Orthorhombic SrNi3Tl3 from first principles

The starting structure is that of EuAu3In3 (Pmmn), with Au replaced by Ni, Eu replaced by Sr, and In replaced by Tl.

Method
VASP relaxed the atoms and the lattice in PBE, with PBE PAW potentials (Ni_pv, Sr_sv, Tl_d), a 520 eV cutoff, Gaussian smearing of 0.1 eV and 6×4×3 k-points along the computed cell's own vectors. The spins are collinear and spin–orbit coupling is left out, so no moment has an orbital part. An atom's moment is the part within a sphere round it, so the atoms' moments needn't add up to the cell's.

Computing times, on virtual CPUs of a shared server
Method | k-points | Work | Runs | Total CPU time
PBE (VASP) | 6×4×3 | 1 cell of 14 atoms, relaxed | 8 | 13 h
A total includes any relaxation, mostly from another method's geometry, and further runs for band edges, spin states, other properties or references, whose cells and meshes can differ.

The PBE formation energy is against the pure elements, each relaxed by the same method, and has no fitted corrections. In a test on known compounds, such values lay typically 0.05 eV per atom from measured enthalpies, and over 0.18 in one case of ten.

Structure
The crystal is orthorhombic (Pmmn). Its 14-atom cell in JSON:
{"lattice_angstrom": [[4.2174, 0.0, 0.0], [0.0, 7.8579, 0.0], [0.0, 0.0, 8.807]], "species": ["Ni", "Ni", "Ni", "Ni", "Ni", "Ni", "Sr", "Sr", "Tl", "Tl", "Tl", "Tl", "Tl", "Tl"], "fractional": [[0.0, 0.7136, 0.0645], [0.5, 0.5, 0.4642], [0.0, 0.2864, 0.0645], [0.5, 0.7864, 0.9355], [0.0, 0.0, 0.5358], [0.5, 0.2136, 0.9355], [0.0, 0.5, 0.7755], [0.5, 0.0, 0.2245], [0.5, 0.5, 0.1106], [0.0, 0.2996, 0.3694], [0.0, 0.7004, 0.3694], [0.5, 0.7996, 0.6306], [0.0, 0.0, 0.8894], [0.5, 0.2004, 0.6306]]}

Spin moments in μB, in the same order of atoms:
PBE: 0.00 0.00 0.00 0.00 0.00 0.00 0.00 0.00 0.00 0.00 0.00 0.00 0.00 0.00

Results
Property | Method and value
Net spin moment of the 14-atom cell | PBE gives 0.00 μB
Formation energy | PBE gives 0.044 eV/atom
Volume | PBE gives 20.85 Å³ per atom

In PBE the state given has no atom with a moment of 0.1 μB or more, and no gap or one of under 0.1 eV. Its spins started with sizes of 1.5 μB on Ni. The crystal was first relaxed from a start with parallel spins, and two other patterns of signs were then tried at that geometry. Both ended with much the same moments as the first. An order that wasn't tried may lie lower. The relaxation kept the symmetry of the atoms and their starting spins. Any distortions of under 0.02 Å were then averaged out.

As the formation energy is positive, the crystal is unstable against its elements in this method.